Computed properties of Ga2AlBi3 (P63mc)

Ga2AlBi3 was derived from Ga2AlN3 (P63mc; itself made from GaN by substitution) by replacing N by Bi.

How was it computed?
We optimised the atoms and lattice with plane-wave PBE in VASP, keeping the symmetry. For comparison we relaxed it with the machine-learned potential PET-OMat-S.

Computing times, on virtual CPUs of a shared server
Method | k-points | One run
PBE (VASP) | 7×7×1 | 4.9 min on 1 CPU
r2SCAN (VASP) | 7×7×1 | 27 min on 1 CPU
PET-OMat-S | n/a | under 1 s on 1 CPU
One run is the wall time to compute the 12-atom cell from scratch, at fixed geometry with those k-points, plus any analysis of its bands, orbitals and charges, which differs between methods.

What does the calculation predict?
Formation energy (eV/atom): PBE gives 0.047, PET-OMat-S gives 0.070
Volume per atom (Å³): PBE gives 33.46, PET-OMat-S gives 33.84
Bulk modulus (GPa): PBE gives 37, PET-OMat-S gives 36

It has no band gap in PBE.

What is known of its stability?
At 0 K, PET-OMat-S finds no imaginary vibration in a supercell of 48 atoms. In PBE it is unstable against its elements.

Where are the atoms?
data_Ga2AlBi3
_symmetry_space_group_name_H-M 'P63mc'
_symmetry_Int_Tables_number 186
_cell_length_a 4.551
_cell_length_b 4.551
_cell_length_c 22.387
_cell_angle_alpha 90
_cell_angle_beta 90
_cell_angle_gamma 120
loop_
_atom_site_label
_atom_site_fract_x
_atom_site_fract_y
_atom_site_fract_z
Bi1 0.6667 0.3333 0.2917
Bi2 0.3333 0.6667 0.1253
Bi3 0.3333 0.6667 0.4584
Al1 0.3333 0.6667 0.3331
Ga1 0.6667 0.3333 0.1665
Ga2 0.3333 0.6667 0.0002